Crystal record: RbNi2F6 (C2/c)

The starting structure is Materials Project mp-1179708.

VASP relaxed the atoms and the lattice in PBE+U, with PBE PAW potentials (F, Ni_pv, Rb_sv), a 520 eV cutoff, Gaussian smearing of 0.05 eV, U = 6.2 eV on Ni d and 4×4×4 k-points along the computed cell's own vectors. r2SCAN was run once at that geometry, with no U, from the same starting spins. The spins are collinear and spin–orbit coupling is left out, so no moment has an orbital part. An atom's moment is the part within a sphere round it, so the atoms' moments needn't add up to the cell's. In a test, such moments on V to Ni lay typically 0.2 to 0.4 μB from measured ordered moments. In a test, a search of spin orders like the one below ended with antiparallel spins for three in four known antiferromagnets, and with parallel ones for seven in eight ferromagnets.

Computing times, on virtual CPUs of a shared Intel Xeon server
Method | k-points | Work | Runs | Total CPU time
PBE+U (VASP) | 4×4×4 | 1 cell of 18 atoms, relaxed | 19 | 28 h
r2SCAN (VASP) | 4×4×4 | 1 cell of 18 atoms, fixed geometry | 1 | 3.5 h
A total includes any relaxation, mostly from another method's geometry, and further runs for band edges, spin states, other properties or references, whose cells and meshes can differ.

The relaxed crystal lies within 0.1 Å of the higher symmetry Imma. In a test of crystals so near a higher symmetry, about one in twenty had stopped over 1 meV per atom short of its minimum. The PBE+U formation energy is against the pure elements, each relaxed by the same method but with no U on Ni. It includes the fitted corrections of Wang et al. (2021) that the Materials Project uses: −0.462 eV for each F and −2.541 eV for each Ni. In a test on known compounds, such values lay typically 0.05 eV per atom from measured enthalpies, and over 0.18 in one case of ten. It doesn't show whether the crystal is stable against other compounds.

The crystal is monoclinic (C2/c). Its 18-atom cell in POSCAR format:
RbNi2F6
1.0
-3.6055 3.6895 5.0996
3.6055 -3.6895 5.0996
3.601 3.6851 -5.0996
F Ni Rb
12 4 2
Direct
0.8297 0.0632 0.1424
0.5816 0.3316 0.25
0.1703 0.9368 0.8576
0.4184 0.6684 0.75
0.5811 0.9348 0.2675
0.8106 0.0606 0.75
0.1894 0.9394 0.25
0.8326 0.6863 0.7675
0.5792 0.3127 0.6424
0.4208 0.6873 0.3576
0.4189 0.0652 0.7325
0.1674 0.3137 0.2325
0.5 0 0
0.5 0.5 0.5
0.5 0 0.5
0 0 0
0.1298 0.3798 0.75
0.8702 0.6202 0.25

Spin moments in μB, in the same order of atoms:
PBE+U: −0.09 0.00 −0.09 0.00 0.13 0.00 0.00 −0.13 0.09 0.09 0.13 −0.13 1.84 −1.84 2.31 −2.31 0.00 0.00
r2SCAN: −0.06 0.00 −0.06 0.00 0.16 0.00 0.00 −0.16 0.06 0.06 0.16 −0.16 1.86 −1.86 2.10 −2.10 0.00 0.00

Property | Method and value
Net spin moment of the 18-atom cell | PBE+U gives 0.00 μB, r2SCAN gives 0.00 μB
Formation energy | PBE+U gives −2.366 eV/atom
Volume | PBE+U gives 15.06 Å³ per atom

In PBE+U the state given has antiparallel spins that cancel, and a gap at the computed k-points. Its spins started with sizes of 3 μB on Ni. The crystal was first relaxed from a start with parallel spins, and two other patterns of signs were then tried at that geometry. The lower lay 33 meV per atom of Ni below the first state, so it was relaxed in its turn and is the one given. The first had parallel spins, with a net moment of 10.00 μB for this cell. An order that wasn't tried may lie lower. The same was done from low starting moments on Ni, which ended 5 meV per atom higher, with up to 1.8 μB on Ni. The relaxation kept the symmetry of the atoms and their starting spins. Any distortions of under 0.02 Å were then averaged out. The crystal started in the space group Imma and ended in C2/c. That change may belong to this one state at 0 K, and need not be seen in a sample.